Tetragonal HfGeO4 from first principles

HfGeO4 was derived from HfZrO4 (P-4m2; itself made from HfO2 by substitution) by replacing Zr by Ge.

How was it computed?
VASP relaxed the cell in PBE, with PBE PAW potentials (O, Ge_d, Hf_pv), a 520 eV cutoff, Gaussian smearing of 0.02 eV. That geometry also served for G0W0@PBE (VASP). A copy was also relaxed with the machine-learned potential MACE-MPA-0.

Computing times, on virtual CPUs of a shared server
Method | k-points | One run
PBE (VASP) | 7×7×5 | not given
r2SCAN (VASP) | 7×7×5 | not given
HSE06@PBE (GPAW) | 4×4×3 | 49 s on 2 CPUs
G0W0@PBE (VASP) | 3×3×2 | not given
MACE-MPA-0 | n/a | under 1 s on 1 CPU
One run is the wall time to compute the 6-atom cell from scratch, at fixed geometry with those k-points, plus any analysis of its bands, orbitals and charges, which differs between methods.

A machine-learned potential finds that this structure, once disturbed, distorts and gains at least 145 meV per atom. The G0W0@PBE gap is rough, as its k-mesh is coarse.

Where are the atoms?
The crystal is tetragonal (P-4m2). Its primitive cell in extended XYZ format, in Å:
6
Lattice="2.442 0 2.442 2.442 0 -2.442 0 5.4579 0" pbc="T T T"
O 1.221 3.589 -1.221
O 1.221 4.491 1.221
O 1.221 1.869 1.221
O 1.221 0.967 -1.221
Ge 2.442 2.729 0
Hf 0 0 0

Hf has 8 O at 1.98 to 2.54 Å; Ge has 8 O at 1.93 to 2.47 Å.

What does the calculation predict?
Property | PBE | G0W0@PBE | MACE-MPA-0
Band gap (eV) | 0.99 | 2.07 | n/a
Formation energy (eV/atom) | −2.346 | n/a | −2.526
Volume per atom (Å³) | 10.85 | n/a | 10.79
Harmonic-mean electron mass (m_e) | 0.244 | n/a | n/a
Highest TO phonon at Γ (cm⁻¹) | 708 | n/a | 708

In PBE the gap is nearly direct; the valence edge is mainly O p; the conduction edge is mainly Ge s and O p. In GPAW, PBE gives a band gap of 0.89 eV.

What has been measured?
A sample of this composition has been made, with a cell that fits I41/a (quoted by Shwetha et al., 2014).

What is known of its stability?
At 0 K, PBE finds it unstable against strain.